Trigonal CoPd2Si6 from first principles

CoPd2Si6 was built from CoNi2Si6 (P-3m1; itself made from NiSi2 by substitution) by replacing Ni by Pd.

PBEsol: plane-wave DFT (VASP), gave the structure
MACE-MPA-0: machine-learned potential, relaxed for itself

Computing times, on virtual CPUs of a shared server
Method | k-points | One run
PBEsol (VASP) | 9×9×3 | not given
rSCAN (Quantum ESPRESSO) | 9×9×3 | 10 min on 2 CPUs
MACE-MPA-0 | n/a | under 1 s on 1 CPU
One run is the wall time to compute the 9-atom cell from scratch, at fixed geometry with those k-points, plus any analysis of its bands, orbitals and charges, which differs between methods.

The density of states is a broadened average over interpolated bands, and can be 20% or more from the value at the Fermi level itself. The properties listed below are for a state with no moment on Co.

{"space_group": "P-3m1 (No. 164)", "abc_angstrom": [3.899, 3.899, 9.947], "angles": [90, 90, 120], "sites": [["Si", "2d", 0.3333, 0.6667, 0.0778], ["Si", "2c", 0, 0, 0.2734], ["Si", "2d", 0.6667, 0.3333, 0.4289], ["Co", "1b", 0, 0, 0.5], ["Pd", "2d", 0.6667, 0.3333, 0.1725]]}

Property | PBEsol | MACE-MPA-0
Formation energy (eV/atom) | −0.392 | −0.281
Volume per atom (Å³) | 14.55 | 15.07
Density of states at E_F (states/eV per atom) | 0.20 | n/a

It has no band gap in PBEsol.

At 0 K, MACE-MPA-0 finds it unstable against strain.